Relaxed structures: NaCaLaF6

One point defect at a time was put into NaCaLaF6: F vacancy (next to 2 Ca, 8 F, 1 La and 1 Na); F vacancy (next to 1 Ca, 8 F, 2 La and 1 Na). The perfect cell has 27 atoms. Its lattice was held, and the atoms relaxed.

NaCaLaF6 (P3), relaxed in HSE06:
{"group": "P3", "cell": {"a": 6.093, "c": 3.77}, "sites": [["Ca", "1b", "1/3", "2/3", 0.7469], ["F", "3d", 0.0837, 0.3851, 0.2515], ["F", "3d", 0.3913, 0.3111, 0.7622], ["La", "1c", "2/3", "1/3", 0.2648], ["Na", "1a", 0, 0, 0.9833]]}

NaCaLaF6 (P3), relaxed in PBEsol:
{"group": "P3", "cell": {"a": 6.053, "c": 3.73}, "sites": [["Ca", "1b", "1/3", "2/3", 0.2527], ["F", "3d", 0.0852, 0.6988, 0.7481], ["F", "3d", 0.3901, 0.0798, 0.2388], ["La", "1c", "2/3", "1/3", 0.7361], ["Na", "1a", 0, 0, 0.0143]]}

NaCaLaF6 (P3), relaxed in r2SCAN+rVV10:
{"group": "P3", "cell": {"a": 6.022, "c": 3.743}, "sites": [["Ca", "1b", "1/3", "2/3", 0.2521], ["F", "3d", 0.0884, 0.7043, 0.748], ["F", "3d", 0.3875, 0.0795, 0.2387], ["La", "1c", "2/3", "1/3", 0.7358], ["Na", "1a", 0, 0, 0.0162]]}

A neutral F vacancy (next to 2 Ca, 8 F, 1 La and 1 Na) in NaCaLaF6 (P3), 27-atom cell, spin-polarized, relaxed in HSE06:
26
Lattice="6.0928 0 3.7699 -3.0464 5.2765 3.7699 -3.0464 -5.2765 3.7699" pbc="T T T"
Na -0.037 0.022 0.126
F 1.429 -1.601 2.829
F -2.068 -0.437 2.797
F 0.65 2.044 2.797
Na 0.006 0.008 3.825
F 2.133 0.432 4.65
F -1.431 1.664 4.645
F -0.908 -4.864 4.672
F -0.687 -2.066 4.652
Ca -3.006 -1.764 4.665
Ca 3.034 -1.76 4.721
F -3.762 3.194 4.668
Ca 0.021 3.515 4.778
La -0.008 -3.507 6.538
La -3.043 1.739 6.535
La 3.035 1.756 6.538
F 3.709 -3.24 6.597
F 1.432 -1.585 6.574
F -2.101 -0.46 6.588
F 0.65 2.029 6.601
F 0.944 4.84 6.611
Na 0.012 -0.01 7.652
F 1.601 -3.6 8.44
F -0.719 -2.073 8.432
F 2.165 0.407 8.431
F -1.442 1.628 8.439

A neutral F vacancy (next to 2 Ca, 8 F, 1 La and 1 Na) in NaCaLaF6 (P3), 27-atom cell, spin-polarized, relaxed in PBEsol:
26
Lattice="6.053 0 3.7299 -3.0265 5.242 3.7299 -3.0265 -5.242 3.7299" pbc="T T T"
Na -0.033 0.019 0.115
F 1.427 -1.591 2.796
F -2.056 -0.445 2.76
F 0.64 2.046 2.77
Na 0.005 0.009 3.775
F -0.907 -4.832 4.633
F -0.68 -2.045 4.605
Ca -2.983 -1.753 4.615
F 2.111 0.425 4.603
F -1.42 1.656 4.59
F -3.736 3.176 4.617
Ca 3.014 -1.751 4.667
Ca 0.022 3.495 4.726
La -0.006 -3.481 6.473
F 3.679 -3.214 6.523
F 1.433 -1.571 6.502
F -2.082 -0.463 6.517
La -3.024 1.725 6.468
La 3.008 1.735 6.47
F 0.635 2.016 6.528
F 0.936 4.802 6.544
Na 0.009 -0.011 7.566
F 2.147 0.397 8.34
F 1.597 -3.571 8.361
F -0.71 -2.051 8.354
F -1.428 1.614 8.355

A neutral F vacancy (next to 2 Ca, 8 F, 1 La and 1 Na) in NaCaLaF6 (P3), 27-atom cell, spin-polarized, relaxed in r2SCAN:
26
Lattice="6.0559 0 3.758 -3.0279 5.2445 3.758 -3.0279 -5.2445 3.758" pbc="T T T"
Na -0.038 0.025 0.136
F 1.429 -1.57 2.82
F -2.042 -0.452 2.788
F 0.622 2.029 2.789
Na 0.007 0.006 3.812
F -0.681 -2.039 4.64
Ca -2.992 -1.751 4.65
F 2.108 0.426 4.637
F -1.408 1.638 4.642
F -0.918 -4.842 4.658
Ca 3.017 -1.748 4.704
F -3.734 3.194 4.66
Ca 0.022 3.491 4.759
La -0.008 -3.487 6.518
La -3.026 1.73 6.515
La 3.025 1.752 6.519
F 3.665 -3.225 6.574
F 1.433 -1.556 6.55
F -2.082 -0.478 6.567
F 0.628 2.02 6.581
F 0.954 4.794 6.592
Na 0.009 -0.006 7.604
F 1.604 -3.584 8.41
F -0.708 -2.041 8.403
F 2.136 0.401 8.405
F -1.423 1.608 8.412

A neutral F vacancy (next to 2 Ca, 8 F, 1 La and 1 Na) in NaCaLaF6 (P3), 27-atom cell, spin-polarized, relaxed in r2SCAN+rVV10:
26
Lattice="6.0218 0 3.7426 -3.0109 5.2151 3.7426 -3.0109 -5.2151 3.7426" pbc="T T T"
Na -0.035 0.023 0.131
F 1.423 -1.55 2.806
F -2.021 -0.455 2.773
F 0.605 2.014 2.777
Na 0.007 0.005 3.799
F -0.921 -4.814 4.64
F -0.675 -2.021 4.622
Ca -2.976 -1.74 4.63
F 2.09 0.425 4.621
F -1.396 1.618 4.628
F -3.707 3.182 4.641
Ca 3.001 -1.738 4.684
Ca 0.021 3.471 4.736
La -0.009 -3.467 6.492
F 3.635 -3.209 6.544
F 1.425 -1.536 6.522
F -2.064 -0.483 6.54
La -3.008 1.722 6.49
La 3.011 1.744 6.493
F 0.617 2.004 6.554
F 0.956 4.761 6.563
Na 0.009 -0.004 7.575
F 1.598 -3.569 8.375
F -0.7 -2.023 8.371
F 2.117 0.399 8.372
F -1.412 1.595 8.379

A neutral F vacancy (next to 1 Ca, 8 F, 2 La and 1 Na) in NaCaLaF6 (P3), 27-atom cell, spin-polarized, relaxed in HSE06:
26
Lattice="6.0928 0 3.7699 -3.0464 5.2765 3.7699 -3.0464 -5.2765 3.7699" pbc="T T T"
Na -0.027 -0.006 0.045
F 1.436 -1.574 2.794
F -2.093 -0.45 2.817
F 0.671 2.034 2.815
Na 0.011 0.002 3.804
F -0.698 -2.046 4.669
Ca -3.042 -1.764 4.727
Ca 3.043 -1.751 4.721
F 2.145 0.428 4.661
F -1.429 1.614 4.666
F 4.661 1.64 4.674
Ca 0.016 3.488 4.726
La 0.007 -3.507 6.534
La -3.047 1.767 6.546
La 3.05 1.752 6.546
F 3.709 -3.256 6.601
F -4.661 -1.585 6.63
F 1.436 -1.583 6.591
F -2.124 -0.444 6.642
F 0.665 2.026 6.592
F 0.939 4.841 6.559
Na -0.004 0.003 7.609
F -0.693 -2.062 8.448
F 2.144 0.417 8.442
F -1.434 1.66 8.431
F 2.324 3.211 8.426

A neutral F vacancy (next to 1 Ca, 8 F, 2 La and 1 Na) in NaCaLaF6 (P3), 27-atom cell, spin-polarized, relaxed in PBEsol:
26
Lattice="6.053 0 3.7299 -3.0265 5.242 3.7299 -3.0265 -5.242 3.7299" pbc="T T T"
Na -0.018 -0.006 0.044
F 1.435 -1.559 2.762
F -2.079 -0.457 2.79
F 0.663 2.024 2.784
Na 0.01 0.001 3.754
F -0.696 -2.033 4.623
F 2.126 0.42 4.616
F -1.416 1.601 4.621
F 4.635 1.624 4.63
Ca -3.025 -1.752 4.677
Ca 3.023 -1.741 4.669
Ca 0.017 3.465 4.674
La 0.009 -3.482 6.471
F 3.677 -3.228 6.526
F 1.437 -1.569 6.52
La 3.029 1.738 6.48
La -3.028 1.76 6.474
F 0.654 2.02 6.522
F 0.928 4.803 6.479
F -4.622 -1.575 6.556
F -2.118 -0.447 6.574
Na -0.007 0.004 7.523
F -1.426 1.644 8.343
F 2.311 3.198 8.338
F -0.684 -2.042 8.363
F 2.122 0.413 8.356

A neutral F vacancy (next to 1 Ca, 8 F, 2 La and 1 Na) in NaCaLaF6 (P3), 27-atom cell, spin-polarized, relaxed in r2SCAN:
26
Lattice="6.0559 0 3.758 -3.0279 5.2445 3.758 -3.0279 -5.2445 3.758" pbc="T T T"
Na -0.035 -0.006 0.042
F 1.436 -1.541 2.78
F -2.068 -0.464 2.808
F 0.641 2.015 2.803
Na 0.007 0.001 3.795
F 2.117 0.42 4.648
F -3.742 3.205 4.645
F -0.692 -2.018 4.656
Ca -3.027 -1.75 4.709
Ca 3.025 -1.741 4.706
F -1.411 1.598 4.653
F 4.641 1.622 4.663
Ca 0.018 3.466 4.709
La 0.005 -3.49 6.509
La 3.031 1.742 6.527
La -3.029 1.753 6.53
F 0.948 4.789 6.543
F 3.663 -3.24 6.587
F 1.437 -1.555 6.569
F -4.624 -1.547 6.617
F -2.094 -0.462 6.614
F 0.64 2.013 6.569
Na -0.003 0.001 7.575
F -0.683 -2.036 8.422
F 2.114 0.411 8.416
F -1.407 1.639 8.404

A neutral F vacancy (next to 1 Ca, 8 F, 2 La and 1 Na) in NaCaLaF6 (P3), 27-atom cell, spin-polarized, relaxed in r2SCAN+rVV10:
26
Lattice="6.0218 0 3.7426 -3.0109 5.2151 3.7426 -3.0109 -5.2151 3.7426" pbc="T T T"
Na -0.028 -0.004 0.051
F 1.43 -1.521 2.768
F -2.049 -0.467 2.794
F 0.626 1.999 2.789
Na 0.005 0.001 3.784
F -0.685 -2.003 4.638
F 2.094 0.419 4.633
F -1.4 1.585 4.637
F 4.615 1.609 4.643
F -3.715 3.192 4.63
Ca -3.01 -1.739 4.687
Ca 3.008 -1.732 4.686
Ca 0.017 3.45 4.689
La 0.002 -3.475 6.482
F 1.429 -1.539 6.539
La -3.012 1.741 6.505
La 3.014 1.735 6.501
F 0.626 2.001 6.543
F 0.953 4.754 6.52
F 3.633 -3.224 6.555
F -4.595 -1.526 6.587
F -2.071 -0.468 6.578
Na -0.002 0 7.542
F -0.678 -2.018 8.387
F 2.095 0.409 8.382
F -1.397 1.62 8.373
